Hexagonal NbMoPt6 from first principles

NbMoPt6 was built from NbMoCo6 (P-6m2; itself made from NbCo3 by substitution) by replacing Co by Pt.

How was it computed?
Structure relaxed by r2SCAN in the program VASP. Relaxed separately: the machine-learned potential SevenNet-0.

Computing times, on virtual CPUs of a shared Intel Xeon server
Method | k-points | One run
r2SCAN (VASP) | 9×9×10 | not given
r2SCAN (GPAW) | 9×9×10 | 6.2 min on 8 CPUs
r2SCAN+rVV10 (VASP) | 9×9×10 | not given
SevenNet-0 | n/a | under 1 s on 1 CPU
One run is the wall time to compute the 8-atom cell from scratch, at fixed geometry with those k-points, plus any analysis of its bands, orbitals and charges, which differs between methods.

The density of states is a broadened average over interpolated bands, and can be 20% or more from the value at the Fermi level itself.

Where are the atoms?
data_NbMoPt6
_symmetry_space_group_name_H-M 'P-6m2'
_symmetry_Int_Tables_number 187
_cell_length_a 5.546
_cell_length_b 5.546
_cell_length_c 4.649
_cell_angle_alpha 90
_cell_angle_beta 90
_cell_angle_gamma 120
loop_
_atom_site_label
_atom_site_fract_x
_atom_site_fract_y
_atom_site_fract_z
Pt1 0.3377 0.1689 0.5
Pt2 0.1712 0.3424 0
Nb1 0.6667 0.3333 0
Mo1 0.3333 0.6667 0.5

What is known of its stability?
At 0 K, SevenNet-0 finds no imaginary vibration in a supercell of 64 atoms.

What does the calculation predict?
Property | Method and value
Formation energy (eV/atom) | r2SCAN gives −0.483, SevenNet-0 gives −0.505
Volume per atom (Å³) | r2SCAN gives 15.48, SevenNet-0 gives 15.85
Bulk modulus (GPa) | SevenNet-0 gives 241
Density of states at E_F (states/eV per atom) | r2SCAN gives 0.54

It has no band gap in r2SCAN, and the states at the Fermi level are mainly Pt d and Mo d.